Mg3CdSe2Te2 (R3m)

Mg3CdSe2Te2 was derived from Hg3ZnSe2Te2 (R3m; itself made from Hg2SeTe by substitution) by replacing Zn by Cd, then replacing Hg by Mg.

The geometry is from r2SCAN (our DFT code, 500 eV cutoff) under symmetry constraints. Values from the hybrid HSE06 (our DFT code) and PBEsol (our DFT code) follow a separate relaxation.

Computing times, on virtual CPUs of a shared AMD EPYC server
Method | k-points | One run
r2SCAN (our DFT code) | 8×8×8 | 2.9 min on 1 CPU
PBEsol (our DFT code) | 8×8×8 | 98 s on 1 CPU
TASK (VASP) | 8×8×8 | not given
r2SCAN+SOC (our DFT code) | 8×8×8 | 3.3 min on 4 CPUs
M06-SX (VASP) | 4×4×4 | not given
HSE06 (our DFT code) | 4×4×4 | 96 s on 2 CPUs
One run is the wall time to compute the 8-atom cell from scratch, at fixed geometry with those k-points, plus any analysis of its bands, orbitals and charges, which differs between methods. Semilocal runs correct the energies, forces and stresses of HSE06 (our DFT code) for a coarse k-mesh, and a single run's time leaves them out.

Spin-orbit coupling is left out of the properties listed below, though the crystal holds Te. The HSE06 k-mesh is coarse, which can put its gap about 0.1 eV off.

data_Mg3CdSe2Te2
_symmetry_space_group_name_H-M 'R3m'
_symmetry_Int_Tables_number 160
_cell_length_a 4.417
_cell_length_b 4.417
_cell_length_c 43.261
_cell_angle_alpha 90
_cell_angle_beta 90
_cell_angle_gamma 120
loop_
_atom_site_label
_atom_site_fract_x
_atom_site_fract_y
_atom_site_fract_z
Cd1 0 0 0.2522
Se1 0 0 0.9385
Se2 0 0 0.4367
Te1 0 0 0.6886
Te2 0 0 0.1868
Mg1 0 0 0.9979
Mg2 0 0 0.7531
Mg3 0 0 0.4962

Band gap (eV): r2SCAN gives 1.71, HSE06 gives 2.08, PBEsol gives 1.11
Formation energy (eV/atom): r2SCAN gives −1.079, HSE06 gives −1.058, PBEsol gives −0.851
Volume per atom (Å³): r2SCAN gives 30.46, HSE06 gives 30.51, PBEsol gives 30.01
Bulk modulus (GPa): PBEsol gives 42
Harmonic-mean electron mass (m_e): r2SCAN gives 0.188, HSE06 gives 0.181, PBEsol gives 0.144
Harmonic-mean hole mass (m_e): r2SCAN gives 0.46, HSE06 gives 0.44, PBEsol gives 0.38

In r2SCAN the gap is direct; the valence edge is mainly Te p. TASK in the program VASP disagrees on the band gap, giving 2.65 eV.

At 0 K, r2SCAN finds no imaginary vibration at the zone centre.